Monoclinic Bi4Sb2Se9 from first principles

This crystal was modelled from Bi4Sb2Te9 (Cm; itself made from Bi2Te3 by substitution) by replacing Te by Se.

How was it computed?
Structure relaxed by r2SCAN+D3(BJ) in the program VASP. Also run on that structure: the hybrid HSE06+D3(BJ) (VASP).

Computing times, on virtual CPUs of a shared Intel Xeon server
Method | k-points | One run
r2SCAN+D3(BJ) (VASP) | 6×6×6 | not given
r2SCAN+D3(BJ) (GPAW) | 6×6×6 | 47 min on 8 CPUs
HSE06+D3(BJ) (VASP) | 3×3×3 | not given
One run is the wall time to compute the 15-atom cell from scratch, at fixed geometry with those k-points, plus any analysis of its bands, orbitals and charges, which differs between methods.

Spin-orbit coupling is left out of the properties listed below, though the crystal holds Bi and Sb.

Where are the atoms?
data_Bi4Sb2Se9
_symmetry_space_group_name_H-M 'Cm'
_symmetry_Int_Tables_number 8
_cell_length_a 19.601
_cell_length_b 4.102
_cell_length_c 13.585
_cell_angle_alpha 90
_cell_angle_beta 128.79
_cell_angle_gamma 90
loop_
_atom_site_label
_atom_site_fract_x
_atom_site_fract_y
_atom_site_fract_z
Sb1 0.8672 0 0.537
Sb2 0.5314 0 0.8668
Se1 0.9511 0 0.262
Se2 0.0023 0 0.9997
Se3 0.7088 0 0.0614
Se4 0.6189 0 0.5962
Se5 0.668 0 0.3329
Se6 0.3842 0 0.4147
Se7 0.2853 0 0.9274
Se8 0.3343 0 0.6652
Se9 0.0447 0 0.739
Bi1 0.1986 0 0.1994
Bi2 0.4679 0 0.133
Bi3 0.135 0 0.4671
Bi4 0.802 0 0.7983

What is known of its stability?
At 0 K, the machine-learned potential PET-OMat-S+D3(BJ) finds no imaginary vibration in a supercell of 60 atoms.

What does the calculation predict?
Property | r2SCAN+D3(BJ) | HSE06+D3(BJ)
Band gap (eV) | 0.45 | 0.64
Formation energy (eV/atom) | −0.381 | n/a
Volume per atom (Å³) | 28.38 | n/a
Harmonic-mean electron mass (m_e) | 0.149 | n/a

In r2SCAN+D3(BJ) the gap is direct; the valence edge is mainly Se p; the conduction edge is mainly Bi p, Se s and Sb p. Rev-vdW-DF2 in the program VASP disagrees on the band gap, giving 0.04 eV. The tight-binding model GFN1-xTB disagrees on the volume per atom, giving 25.66 Å³.